Relaxed structures: CsTe4

In CsTe4, one Te atom in 32 (site 3 of 4) was replaced by Cl, Sb or I. All runs used one cell of 40 atoms, in which the atoms and the lattice relaxed.

CsTe4 (P21/c), relaxed in r2SCAN (our DFT code):
{"group": "P2_1/c", "cell": {"a": 8.037, "b": 7.361, "c": 14.423, "beta": 94.51}, "sites": [["Cs", "4e", 0.1458, 0.622, 0.8516], ["Te", "4e", 0.1255, 0.1093, 0.9681], ["Te", "4e", 0.3452, 0.0152, 0.7123], ["Te", "4e", 0.377, 0.0559, 0.1254], ["Te", "4e", 0.4563, 0.6947, 0.0711]]}

CsTe4 (P21/c), relaxed in PBEsol (our DFT code):
{"group": "P2_1/c", "cell": {"a": 7.864, "b": 7.222, "c": 13.84, "beta": 92.97}, "sites": [["Cs", "4e", 0.1426, 0.6229, 0.8516], ["Te", "4e", 0.1288, 0.1123, 0.964], ["Te", "4e", 0.3462, 0.0209, 0.7131], ["Te", "4e", 0.3795, 0.0618, 0.1254], ["Te", "4e", 0.4667, 0.6923, 0.063]]}

CsTe4 (P21/c), relaxed in r2SCAN+D4 (our DFT code):
{"group": "P2_1/c", "cell": {"a": 7.973, "b": 7.311, "c": 14.237, "beta": 94.48}, "sites": [["Cs", "4e", 0.1432, 0.6211, 0.8501], ["Te", "4e", 0.1241, 0.1114, 0.9663], ["Te", "4e", 0.3433, 0.016, 0.7121], ["Te", "4e", 0.3777, 0.0575, 0.1253], ["Te", "4e", 0.457, 0.6938, 0.0688]]}

CsTe4 (P21/c), relaxed in HSE06 (our DFT code):
{"group": "P2_1/c", "cell": {"a": 8.039, "b": 7.349, "c": 14.421, "beta": 94.28}, "sites": [["Cs", "4e", 0.1461, 0.6215, 0.8532], ["Te", "4e", 0.1282, 0.1054, 0.9696], ["Te", "4e", 0.3468, 0.0139, 0.7132], ["Te", "4e", 0.3764, 0.053, 0.1251], ["Te", "4e", 0.4561, 0.6953, 0.0727]]}

CsTe4 (P21/c), relaxed in LDA (CP2K):
{"group": "P2_1/c", "cell": {"a": 7.846, "b": 7.187, "c": 13.722, "beta": 92.92}, "sites": [["Cs", "4e", 0.1408, 0.6201, 0.8527], ["Te", "4e", 0.1276, 0.1154, 0.9632], ["Te", "4e", 0.3386, 0.0169, 0.7147], ["Te", "4e", 0.3788, 0.065, 0.1269], ["Te", "4e", 0.4638, 0.6928, 0.0614]]}

Cl substituting for Te (site 3 of 4) in CsTe4 (P21/c), 1 in 32, relaxed in r2SCAN (our DFT code) (doubtful: the result may have an error that comes from the set-up or the analysis):
40
Lattice="-7.9675 7.3839 -0.0463 -7.9773 -7.3983 -0.129 6.897 0.0852 14.439" pbc="T T T"
Te -9.1 -0.904 0.376
Te -1.398 -1.078 0.612
Te -12.281 -2.463 0.778
Cl -14.054 0.964 0.981
Te -4.484 -2.311 1.063
Te -5.15 0.438 1.813
Cs -9.15 -4.638 2.043
Cs -9.365 2.612 2.087
Te -5.317 3.464 2.986
Te -5.359 -3.702 3.239
Te -11.071 -0.241 4.066
Te -3.037 -0.12 4.148
Cs 0.991 -0.816 4.813
Cs -7.206 -0.787 5.053
Te -3.283 -3.194 5.359
Te -3.253 4.223 5.37
Te -4.004 -5.935 6.123
Te -4.036 1.461 6.175
Te -7.333 -4.482 6.666
Te -7.315 2.998 6.652
Te -1.389 -2.758 7.661
Te -1.482 4.537 7.667
Te -4.849 -1.377 8.117
Te -4.816 5.997 8.137
Te -5.582 -4.009 8.952
Te -5.544 3.336 8.967
Cs -9.736 1.039 9.155
Cs -1.774 0.932 9.289
Te -5.935 0.159 10.133
Te 2.17 0.194 10.226
Te -3.576 3.83 11.327
Te -3.582 -3.496 11.376
Cs 0.27 -2.677 12.191
Cs 0.223 4.564 12.3
Te -3.962 -0.383 12.484
Te 4.076 -0.235 12.535
Te -4.754 2.293 13.245
Te -8.712 0.663 13.517
Te 3.277 2.493 13.619
Te -0.072 0.824 13.974

Cl substituting for Te (site 3 of 4) in CsTe4 (P21/c), 1 in 32, relaxed in PBEsol (our DFT code) (doubtful: the result may have an error that comes from the set-up or the analysis):
40
Lattice="-7.7915 7.215 -0.1234 -7.8425 -7.2729 -0.1935 6.8962 0.093 13.9795" pbc="T T T"
Te -8.937 -0.934 0.326
Te -1.412 -1.095 0.637
Te -12.005 -2.305 0.666
Cl -13.804 1.038 0.778
Te -4.343 -2.316 0.909
Te -5.022 0.445 1.674
Cs -8.95 -4.564 1.9
Cs -9.125 2.509 1.938
Te -5.193 3.383 2.89
Te -5.194 -3.744 3.096
Te -10.888 -0.327 3.729
Te -2.942 -0.161 3.951
Cs 0.942 -0.834 4.7
Cs -7.049 -0.86 4.773
Te -3.162 -3.078 5.161
Te -3.15 4.16 5.158
Te -3.983 -5.862 5.902
Te -4.015 1.397 5.997
Te -7.083 -4.473 6.306
Te -7.074 2.846 6.319
Te -1.357 4.432 7.434
Te -1.301 -2.707 7.469
Te -4.587 -1.345 7.677
Te -4.543 5.873 7.689
Te -5.319 -4.003 8.599
Te -5.266 3.2 8.626
Cs -9.449 0.926 8.693
Cs -1.629 0.902 8.933
Te -5.733 0.174 9.713
Te 2.222 0.25 9.86
Te -3.347 -3.463 10.883
Te -3.332 3.748 10.883
Cs 0.35 -2.635 11.711
Cs 0.364 4.502 11.874
Te -3.81 -0.42 11.994
Te 4.109 -0.2 12.142
Te -4.617 2.258 12.788
Te -0.729 -6.543 12.963
Te 3.312 2.498 13.24
Te 0.086 0.813 13.393

Cl substituting for Te (site 3 of 4) in CsTe4 (P21/c), 1 in 32, relaxed in r2SCAN+D4 (our DFT code) (doubtful: the result may have an error that comes from the set-up or the analysis):
40
Lattice="-7.8919 7.3333 -0.0496 -7.9064 -7.353 -0.1434 6.8517 0.0988 14.2544" pbc="T T T"
Te -9.006 -0.912 0.38
Te -1.323 -1.072 0.603
Te -12.172 -2.433 0.747
Te -4.419 -2.306 0.997
Cl -13.861 0.911 1.089
Te -5.087 0.439 1.753
Cs -9.046 -4.6 2.021
Cs -9.239 2.612 2.069
Te -5.295 3.437 2.951
Te -5.345 -3.632 3.195
Te -11.006 -0.231 3.943
Te -2.989 -0.114 4.084
Cs 0.949 -0.791 4.727
Cs -7.189 -0.739 4.947
Te -3.258 -3.142 5.282
Te -3.238 4.212 5.288
Te -3.979 -5.899 6.038
Te -4.005 1.453 6.115
Te -7.271 -4.464 6.527
Te -7.253 2.972 6.535
Te -1.367 -2.715 7.582
Te -1.456 4.531 7.581
Te -4.804 -1.354 7.956
Te -4.77 5.97 8.002
Te -5.513 -3.991 8.81
Te -5.487 3.305 8.846
Cs -9.632 1.017 9.019
Cs -1.737 0.933 9.188
Te -5.899 0.157 9.991
Te 2.126 0.199 10.1
Te -3.5 -3.472 11.179
Te -3.536 3.812 11.201
Cs 0.264 -2.668 12.008
Cs 0.232 4.525 12.117
Te -3.921 -0.392 12.312
Te 4.053 -0.239 12.363
Te -4.715 2.277 13.119
Te -8.469 0.666 13.382
Te 3.286 2.479 13.44
Te -0.058 0.843 13.743

Cl substituting for Te (site 3 of 4) in CsTe4 (P21/c), 1 in 32, relaxed in OFR2 (VASP):
40
Lattice="-7.8052 7.2584 -0.0807 -7.8208 -7.2788 -0.1702 6.8315 0.0951 14.0974" pbc="T T T"
Te -8.935 -0.919 0.36
Te -1.362 -1.079 0.611
Te -12.023 -2.355 0.695
Te -4.358 -2.302 0.945
Cl -13.756 0.961 0.984
Te -5.034 0.445 1.707
Cs -8.954 -4.563 1.957
Cs -9.141 2.566 2.001
Te -5.22 3.398 2.914
Te -5.258 -3.644 3.151
Te -10.875 -0.256 3.852
Te -2.95 -0.136 4.022
Cs 0.952 -0.808 4.696
Cs -7.075 -0.771 4.861
Te -3.183 -3.081 5.217
Te -3.174 4.19 5.219
Te -3.95 -5.851 5.976
Te -3.987 1.429 6.053
Te -7.127 -4.443 6.395
Te -7.122 2.911 6.41
Te -1.312 -2.687 7.505
Te -1.394 4.48 7.496
Te -4.664 -1.334 7.797
Te -4.635 5.911 7.835
Te -5.384 -3.976 8.689
Te -5.359 3.246 8.725
Cs -9.49 1 8.852
Cs -1.682 0.931 9.045
Te -5.784 0.172 9.831
Te 2.156 0.229 9.955
Te -3.405 -3.437 11.013
Te -3.435 3.773 11.039
Cs 0.315 -2.626 11.846
Cs 0.292 4.499 11.976
Te -3.847 -0.398 12.132
Te 4.053 -0.225 12.228
Te -4.652 2.262 12.952
Te -8.404 0.677 13.117
Te 3.276 2.47 13.315
Te -0.001 0.834 13.553

Cl substituting for Te (site 3 of 4) in CsTe4 (P21/c), 1 in 32, relaxed in HSE06 (our DFT code) (doubtful: the result may have an error that comes from the set-up or the analysis):
40
Lattice="-7.9858 7.3583 -0.0714 -8.0037 -7.3811 -0.131 6.9404 0.0658 14.4965" pbc="T T T"
Te -9.125 -0.872 0.332
Te -1.438 -1.057 0.579
Te -12.276 -2.522 0.751
Cl -14.132 0.963 0.895
Te -4.508 -2.302 1.106
Te -5.141 0.409 1.84
Cs -9.221 -4.631 2.019
Cs -9.412 2.603 2.044
Te -5.281 3.443 2.975
Te -5.391 -3.684 3.273
Te -11.048 -0.224 4.102
Te -3.044 -0.116 4.118
Cs 1.054 -0.833 4.87
Cs -7.217 -0.777 5.092
Te -3.312 -3.252 5.38
Te -3.255 4.152 5.37
Te -4.01 1.453 6.142
Te -3.984 -5.918 6.166
Te -7.337 -4.447 6.714
Te -7.309 3.005 6.701
Te -1.422 -2.798 7.667
Te -1.506 4.49 7.653
Te -4.869 -1.393 8.161
Te -4.808 5.956 8.163
Te -5.61 -3.983 8.958
Te -5.546 3.343 8.955
Cs -9.747 1.025 9.178
Cs -1.784 0.915 9.283
Te -5.903 0.145 10.177
Te 2.193 0.153 10.265
Te -3.556 3.846 11.329
Te -3.599 -3.511 11.43
Cs 0.297 -2.67 12.267
Cs 0.27 4.521 12.366
Te -3.92 -0.393 12.516
Te 4.058 -0.292 12.57
Te -4.701 2.276 13.222
Te -8.735 0.63 13.551
Te 3.311 2.423 13.639
Te -0.022 0.786 14.062

Sb substituting for Te (site 3 of 4) in CsTe4 (P21/c), 1 in 32, relaxed in r2SCAN (our DFT code):
40
Lattice="-8.1276 7.2549 0.0304 -8.1872 -7.3205 0.027 6.8648 0.0321 14.092" pbc="T T T"
Te -1.126 -0.875 0.434
Te -9.165 -0.857 0.52
Te -12.565 -2.233 0.898
Te -4.474 -2.258 1.02
Sb -13.522 0.414 1.716
Te -5.236 0.443 1.788
Cs -9.548 -4.596 2.077
Cs -9.404 2.743 2.195
Te -5.521 3.575 2.9
Te -5.631 -3.776 2.994
Te -11.325 -0.13 4.034
Te -3.206 -0.104 4.086
Cs -7.456 -0.878 4.963
Cs 0.712 -0.873 4.964
Te -3.488 4.104 5.226
Te -3.547 -3.252 5.316
Te -4.298 -5.904 6.06
Te -4.295 1.468 6.07
Te -7.728 -4.456 6.61
Te -7.651 2.812 6.612
Te -1.64 -2.874 7.509
Te -1.65 4.446 7.507
Te -5.063 5.843 8.029
Te -5.14 -1.382 8.083
Te -5.867 -4.034 8.869
Te -5.768 3.254 9.003
Cs -10.133 0.83 9.214
Cs -2.033 0.927 9.195
Te 1.903 0.134 9.967
Te -6.282 0.089 10.123
Te -3.842 -3.544 11.172
Te -3.911 3.714 11.335
Cs 0.098 -2.774 12.026
Cs 0.015 4.496 11.986
Te 3.888 -0.494 12.239
Te -4.234 -0.431 12.414
Te 3.156 2.225 13.089
Te -8.553 0.724 13.569
Te -0.25 0.801 13.623
Te -5.214 2.013 13.555

Sb substituting for Te (site 3 of 4) in CsTe4 (P21/c), 1 in 32, relaxed in PBEsol (our DFT code):
40
Lattice="-7.9342 7.1373 -0.0891 -7.976 -7.1833 -0.0972 6.9041 0.0276 13.7975" pbc="T T T"
Te -8.996 -0.834 0.402
Te -1.126 -0.846 0.45
Te -12.184 -2.185 0.678
Te -4.278 -2.238 0.851
Sb -13.178 0.448 1.535
Te -5.084 0.473 1.648
Cs -9.252 -4.504 1.887
Cs -9.172 2.693 1.957
Te -5.372 3.463 2.802
Te -5.445 -3.723 2.881
Te -11.015 -0.163 3.753
Te -3.08 -0.144 3.904
Cs -7.22 -0.859 4.728
Cs 0.738 -0.87 4.866
Te -3.347 4.07 5.048
Te -3.391 -3.132 5.113
Te -4.199 -5.804 5.914
Te -4.195 1.412 5.93
Te -7.392 -4.398 6.252
Te -7.336 2.755 6.295
Te -1.533 -2.802 7.342
Te -1.534 4.374 7.317
Te -4.736 5.771 7.643
Te -4.789 -1.354 7.662
Te -5.574 -4.013 8.523
Te -5.492 3.149 8.626
Cs -9.736 0.824 8.789
Cs -1.818 0.903 8.876
Te -5.954 0.131 9.721
Te 2.005 0.169 9.73
Te -3.568 -3.451 10.755
Te -3.6 3.679 10.9
Cs 0.261 -2.709 11.692
Cs 0.219 4.443 11.679
Te 3.969 -0.479 11.973
Te -3.948 -0.448 11.955
Te 3.216 2.212 12.86
Te -8.076 0.755 13.04
Te -4.9 2.055 13.055
Te -0.007 0.806 13.191

Sb substituting for Te (site 3 of 4) in CsTe4 (P21/c), 1 in 32, relaxed in r2SCAN+D4 (our DFT code):
40
Lattice="-8.0702 7.2086 0.0353 -8.1307 -7.2753 0.0275 6.8117 0.0369 13.9102" pbc="T T T"
Te -9.087 -0.857 0.543
Te -1.096 -0.864 0.458
Te -12.475 -2.215 0.878
Te -4.434 -2.25 0.974
Sb -13.433 0.426 1.725
Te -5.192 0.457 1.768
Cs -9.454 -4.554 2.082
Cs -9.329 2.732 2.185
Te -5.503 3.541 2.865
Te -5.611 -3.749 2.953
Te -11.245 -0.127 3.99
Te -3.165 -0.102 4.036
Cs -7.432 -0.869 4.879
Cs 0.678 -0.865 4.88
Te -3.537 -3.221 5.249
Te -3.478 4.078 5.172
Te -4.286 -5.869 6.017
Te -4.277 1.447 6.029
Te -7.691 -4.445 6.501
Te -7.619 2.779 6.515
Te -1.634 -2.842 7.446
Te -1.637 4.426 7.443
Te -5.094 -1.377 7.94
Te -5.028 5.81 7.906
Te -5.824 -4.024 8.751
Te -5.735 3.215 8.876
Cs -10.051 0.813 9.127
Cs -1.996 0.903 9.102
Te 1.861 0.133 9.841
Te -6.247 0.087 9.984
Te -3.796 -3.524 11.026
Te -3.854 3.684 11.186
Cs 0.062 -2.754 11.846
Cs 0 4.475 11.815
Te 3.85 -0.483 12.1
Te -4.204 -0.436 12.25
Te 3.126 2.225 12.954
Te -8.497 0.752 13.378
Te -0.26 0.82 13.425
Te -5.161 2.03 13.364

Sb substituting for Te (site 3 of 4) in CsTe4 (P21/c), 1 in 32, relaxed in OFR2 (VASP):
40
Lattice="-7.9563 7.1547 -0.0157 -8.0032 -7.2065 -0.0251 6.7993 0.0318 13.8267" pbc="T T T"
Te -1.09 -0.85 0.456
Te -8.981 -0.84 0.488
Te -12.255 -2.188 0.789
Te -4.328 -2.234 0.908
Sb -13.227 0.441 1.654
Te -5.105 0.468 1.719
Cs -9.302 -4.52 1.997
Cs -9.211 2.7 2.08
Te -5.408 3.486 2.825
Te -5.494 -3.732 2.903
Te -11.069 -0.144 3.894
Te -3.103 -0.124 3.983
Cs -7.281 -0.872 4.801
Cs 0.707 -0.878 4.864
Te -3.402 4.062 5.109
Te -3.45 -3.169 5.176
Te -4.225 -5.82 5.971
Te -4.219 1.425 5.982
Te -7.515 -4.413 6.377
Te -7.454 2.755 6.406
Te -1.588 -2.808 7.391
Te -1.59 4.395 7.379
Te -4.925 -1.365 7.79
Te -4.869 5.774 7.775
Te -5.683 -4.011 8.631
Te -5.61 3.169 8.736
Cs -9.852 0.829 8.969
Cs -1.917 0.908 8.983
Te -6.077 0.108 9.837
Te 1.902 0.152 9.766
Te -3.671 -3.47 10.884
Te -3.719 3.67 11.036
Cs 0.101 4.459 11.732
Cs 0.147 -2.708 11.752
Te 3.876 -0.478 12.023
Te -4.059 -0.439 12.093
Te 3.141 2.213 12.888
Te -8.246 0.771 13.197
Te -5.007 2.053 13.179
Te -0.148 0.824 13.293

Sb substituting for Te (site 3 of 4) in CsTe4 (P21/c), 1 in 32, relaxed in HSE06 (our DFT code):
40
Lattice="-8.0585 7.3122 -0.0129 -8.0746 -7.3302 -0.0222 6.8689 0.0175 14.2651" pbc="T T T"
Te -1.008 -0.732 0.396
Te -9.103 -0.758 0.45
Te -12.448 -2.197 0.916
Te -4.408 -2.217 0.98
Sb -13.394 0.366 1.819
Te -5.151 0.437 1.791
Cs -9.389 -4.565 2.056
Cs -9.382 2.8 2.078
Te -5.462 -3.816 2.934
Te -5.45 3.553 2.924
Te -11.218 -0.113 4.011
Te -3.141 -0.105 4.1
Cs -7.313 -0.911 4.972
Cs 0.718 -0.92 5.1
Te -3.478 -3.302 5.314
Te -3.465 4.072 5.284
Te -4.207 -5.92 6.062
Te -4.211 1.455 6.077
Te -7.62 -4.438 6.649
Te -7.595 2.856 6.691
Te -1.677 -2.914 7.568
Te -1.669 4.442 7.55
Te -5.061 -1.422 8.135
Te -5.049 5.868 8.185
Te -5.78 -4.051 8.891
Te -5.773 3.25 8.971
Cs -9.999 0.86 9.231
Cs -1.98 0.916 9.238
Te -6.132 0.078 10.167
Te 1.917 0.128 10.153
Te -3.734 -3.566 11.184
Te -3.81 3.714 11.335
Cs 0.131 -2.729 12.16
Cs 0.137 4.559 12.164
Te -4.086 -0.391 12.498
Te 3.975 -0.37 12.483
Te 3.278 2.254 13.232
Te -4.94 2.156 13.349
Te -8.186 0.843 13.685
Te -0.119 0.823 13.815

Sb substituting for Te (site 3 of 4) in CsTe4 (P21/c), 1 in 32, relaxed in LDA (CP2K):
40
Lattice="-7.9288 7.116 -0.0767 -7.9681 -7.159 -0.0884 6.8796 0.0299 13.6324" pbc="T T T"
Te -8.965 -0.839 0.422
Te -1.075 -0.845 0.469
Te -12.204 -2.162 0.654
Te -4.298 -2.218 0.797
Sb -13.162 0.46 1.578
Te -5.072 0.494 1.667
Cs -9.225 -4.457 1.868
Cs -9.164 2.708 1.918
Te -5.501 -3.68 2.844
Te -5.435 3.486 2.787
Te -10.941 -0.121 3.704
Te -3.006 -0.101 3.85
Cs -7.242 -0.848 4.696
Cs 0.704 -0.858 4.824
Te -3.399 -3.114 5.028
Te -3.355 4.067 4.981
Te -4.175 -5.782 5.877
Te -4.173 1.414 5.9
Te -7.418 -4.406 6.182
Te -7.369 2.73 6.227
Te -1.548 -2.772 7.279
Te -1.541 4.373 7.266
Te -4.826 -1.372 7.542
Te -4.775 5.74 7.548
Te -5.587 -4.026 8.448
Te -5.524 3.112 8.538
Cs -9.725 0.809 8.7
Cs -1.815 0.877 8.775
Te -6.024 0.088 9.623
Te 1.92 0.129 9.642
Te -3.516 -3.466 10.627
Te -3.541 3.637 10.766
Cs 0.204 -2.695 11.558
Cs 0.187 4.429 11.555
Te -3.953 -0.473 11.805
Te 3.964 -0.489 11.837
Te 3.218 2.202 12.744
Te -8.066 0.805 12.898
Te -4.891 2.058 12.892
Te -0.031 0.842 13.032

I substituting for Te (site 3 of 4) in CsTe4 (P21/c), 1 in 32, relaxed in r2SCAN (our DFT code):
40
Lattice="-8.0718 7.5796 0.0054 -7.9723 -7.4723 -0.0896 6.8641 0.045 14.2437" pbc="T T T"
Te -9.126 -0.797 0.441
Te -1.084 -0.862 0.469
Te -12.212 -2.669 0.72
Te -4.46 -2.235 1.019
I -13.311 0.572 1.712
Te -5.161 0.473 1.756
Cs -9.169 -4.702 2.038
Cs -9.433 2.915 2.054
Te -5.44 3.532 2.9
Te -5.6 -3.436 3.192
Te -11.288 0.089 4.026
Te -3.08 -0.054 4.097
Cs 0.817 -0.958 4.937
Cs -7.412 -0.627 5.038
Te -3.457 -3.195 5.3
Te -3.443 4.148 5.296
Te -4.148 -5.894 6.061
Te -4.146 1.526 6.093
Te -7.493 -4.45 6.561
Te -7.578 3.083 6.62
Te -1.525 -2.863 7.587
Te -1.637 4.618 7.553
Te -4.973 -1.396 8.065
Te -5.002 6.12 8.09
Te -5.686 -4.044 8.857
Te -5.689 3.448 8.869
Cs -1.848 0.954 9.209
Cs -9.97 1.146 9.224
Te -6.05 0.223 10.029
Te 2.023 0.136 10.083
Te -3.644 3.889 11.14
Te -3.705 -3.518 11.271
Cs 0.209 -2.721 12.074
Cs 0.149 4.783 12.14
Te 4.002 -0.384 12.399
Te -4.062 -0.304 12.394
Te -4.766 2.385 13.119
Te 3.208 2.309 13.353
Te -8.237 0.911 13.625
Te -0.172 0.894 13.78

I substituting for Te (site 3 of 4) in CsTe4 (P21/c), 1 in 32, relaxed in PBEsol (our DFT code):
40
Lattice="-7.8689 7.3992 -0.1113 -7.7744 -7.2956 -0.2 6.8962 0.0426 13.888" pbc="T T T"
Te -8.947 -0.828 0.33
Te -11.905 -2.529 0.514
Te -1.093 -0.881 0.494
Te -4.244 -2.237 0.818
I -12.946 0.561 1.454
Te -4.986 0.459 1.623
Cs -8.934 -4.571 1.844
Cs -9.15 2.807 1.862
Te -5.29 3.427 2.821
Te -5.419 -3.406 3.028
Te -10.945 -0.014 3.723
Te -2.953 -0.094 3.906
Cs 0.832 -0.917 4.817
Cs -7.166 -0.619 4.778
Te -3.294 -3.077 5.083
Te -3.311 4.14 5.101
Te -4.021 -5.807 5.904
Te -4.041 1.474 5.947
Te -7.17 -4.369 6.195
Te -7.255 2.984 6.258
Te -1.414 -2.77 7.366
Te -1.505 4.549 7.355
Te -4.647 -1.328 7.617
Te -4.677 6.014 7.647
Te -5.372 -4.012 8.49
Te -5.395 3.31 8.503
Cs -9.554 1.101 8.758
Cs -1.648 0.925 8.873
Te -5.752 0.278 9.626
Te 2.137 0.205 9.803
Te -3.373 3.827 10.7
Te -3.427 -3.375 10.813
Cs 0.365 -2.652 11.675
Cs 0.321 4.659 11.754
Te -3.821 -0.33 11.932
Te 4.087 -0.41 12.053
Te -4.544 2.385 12.715
Te -7.813 0.909 13.027
Te 3.277 2.265 13.035
Te 0.053 0.871 13.291

I substituting for Te (site 3 of 4) in CsTe4 (P21/c), 1 in 32, relaxed in r2SCAN+D4 (our DFT code):
40
Lattice="-8.0093 7.5127 0.0006 -7.9135 -7.4094 -0.0908 6.8184 0.0436 14.0735" pbc="T T T"
Te -1.064 -0.872 0.488
Te -9.056 -0.807 0.452
Te -12.132 -2.628 0.705
Te -4.417 -2.236 0.971
Te -5.116 0.465 1.726
I -13.202 0.572 1.678
Cs -9.093 -4.647 2.03
Cs -9.333 2.894 2.055
Te -5.425 3.508 2.883
Te -5.571 -3.416 3.151
Te -3.042 -0.058 4.046
Te -11.183 0.064 3.972
Cs 0.787 -0.93 4.863
Cs -7.375 -0.611 4.952
Te -3.431 -3.159 5.239
Te -3.426 4.137 5.236
Te -4.118 -5.862 6.015
Te -4.12 1.507 6.05
Te -7.443 -4.434 6.458
Te -7.526 3.044 6.511
Te -1.504 -2.824 7.523
Te -1.61 4.597 7.489
Te -4.928 -1.378 7.928
Te -4.949 6.078 7.954
Te -5.627 -4.031 8.747
Te -5.631 3.401 8.753
Cs -1.809 0.925 9.112
Cs -9.866 1.114 9.118
Te -6.021 0.23 9.898
Te 2 0.146 9.96
Te -3.581 3.848 10.993
Te -3.654 -3.481 11.13
Cs 0.19 -2.714 11.9
Cs 0.146 4.729 11.971
Te -4.041 -0.31 12.242
Te 3.974 -0.4 12.251
Te -4.726 2.384 12.986
Te 3.189 2.286 13.214
Te -8.178 0.918 13.433
Te -0.175 0.893 13.586

I substituting for Te (site 3 of 4) in CsTe4 (P21/c), 1 in 32, relaxed in OFR2 (VASP):
40
Lattice="-7.9001 7.4289 -0.0381 -7.8006 -7.321 -0.1355 6.7981 0.0477 13.947" pbc="T T T"
Te -8.951 -0.82 0.411
Te -1.072 -0.876 0.494
Te -11.955 -2.562 0.629
Te -4.306 -2.222 0.898
I -13.016 0.57 1.589
Te -5.033 0.468 1.681
Cs -8.972 -4.596 1.952
Cs -9.212 2.832 1.975
Te -5.342 3.456 2.854
Te -5.472 -3.392 3.086
Te -11.016 0.024 3.872
Te -2.991 -0.075 3.987
Cs 0.799 -0.927 4.829
Cs -7.235 -0.614 4.867
Te -3.35 -3.099 5.158
Te -3.361 4.13 5.168
Te -4.061 -5.809 5.96
Te -4.074 1.488 6.004
Te -7.282 -4.383 6.32
Te -7.37 3.001 6.385
Te -1.457 -2.776 7.44
Te -1.559 4.566 7.417
Te -4.771 -1.342 7.76
Te -4.8 6.028 7.796
Te -5.488 -4.005 8.608
Te -5.503 3.344 8.626
Cs -9.675 1.117 8.942
Cs -1.738 0.937 8.983
Te -5.867 0.261 9.746
Te 2.043 0.186 9.849
Te -3.48 3.828 10.845
Te -3.532 -3.411 10.959
Cs 0.27 -2.654 11.765
Cs 0.216 4.692 11.844
Te 3.994 -0.395 12.123
Te -3.924 -0.322 12.07
Te -4.636 2.372 12.84
Te 3.196 2.276 13.102
Te -7.98 0.926 13.22
Te -0.089 0.892 13.415

I substituting for Te (site 3 of 4) in CsTe4 (P21/c), 1 in 32, relaxed in HSE06 (our DFT code):
40
Lattice="-8.0575 7.5579 -0.0266 -7.9791 -7.4728 -0.1028 6.9008 0.0367 14.2891" pbc="T T T"
Te -9.128 -0.768 0.374
Te -1.098 -0.839 0.463
Te -12.214 -2.721 0.663
Te -4.458 -2.232 1.03
Te -5.149 0.449 1.737
I -13.281 0.5 1.674
Cs -9.19 -4.705 2.009
Cs -9.399 2.895 1.997
Te -5.401 3.505 2.87
Te -5.577 -3.471 3.177
Te -11.258 0.083 3.984
Te -3.076 -0.061 4.072
Cs 0.836 -0.967 4.978
Cs -7.362 -0.659 5.045
Te -3.46 -3.23 5.292
Te -3.399 4.106 5.303
Te -4.134 -5.889 6.036
Te -4.105 1.509 6.067
Te -7.449 -4.435 6.579
Te -7.525 3.087 6.632
Te -1.63 4.574 7.528
Te -1.541 -2.896 7.568
Te -4.967 -1.409 8.109
Te -4.981 6.09 8.109
Te -5.669 3.455 8.847
Te -5.679 -4.021 8.859
Cs -1.827 0.946 9.21
Cs -9.98 1.149 9.203
Te 2.055 0.104 10.139
Te -6.032 0.201 10.056
Te -3.626 3.898 11.147
Te -3.719 -3.514 11.298
Cs 0.237 -2.728 12.124
Cs 0.185 4.767 12.167
Te -4.028 -0.291 12.411
Te 4.04 -0.414 12.458
Te -4.714 2.372 13.113
Te 3.25 2.281 13.363
Te -8.161 0.856 13.687
Te -0.1 0.859 13.818

I substituting for Te (site 3 of 4) in CsTe4 (P21/c), 1 in 32, relaxed in LDA (CP2K):
40
Lattice="-7.8287 7.3517 -0.1292 -7.7518 -7.2668 -0.2074 6.8923 0.041 13.8017" pbc="T T T"
Te -8.908 -0.845 0.32
Te -11.904 -2.495 0.483
Te -1.073 -0.897 0.498
Te -4.247 -2.234 0.777
I -12.872 0.559 1.438
Te -4.975 0.466 1.617
Cs -8.896 -4.524 1.798
Cs -9.088 2.805 1.818
Te -5.325 3.447 2.817
Te -5.425 -3.418 2.994
Te -10.809 -0.013 3.666
Te -2.872 -0.071 3.839
Cs -7.113 -0.63 4.736
Cs 0.835 -0.893 4.797
Te -3.263 -3.054 5.022
Te -3.279 4.139 5.041
Te -3.973 -5.787 5.878
Te -3.982 1.459 5.915
Te -7.152 -4.401 6.143
Te -7.218 2.932 6.191
Te -1.402 -2.743 7.322
Te -1.474 4.548 7.312
Te -4.648 -1.336 7.529
Te -4.665 5.974 7.567
Te -5.35 -4.029 8.447
Te -5.365 3.259 8.451
Cs -9.495 1.058 8.666
Cs -1.621 0.882 8.795
Te -5.783 0.238 9.567
Te 2.079 0.18 9.769
Te -3.277 3.769 10.592
Te -3.349 -3.395 10.717
Cs 0.363 -2.666 11.611
Cs 0.328 4.61 11.678
Te -3.787 -0.358 11.823
Te 4.091 -0.43 11.968
Te -4.478 2.37 12.638
Te -7.763 0.912 12.902
Te 3.3 2.252 12.976
Te 0.067 0.884 13.182
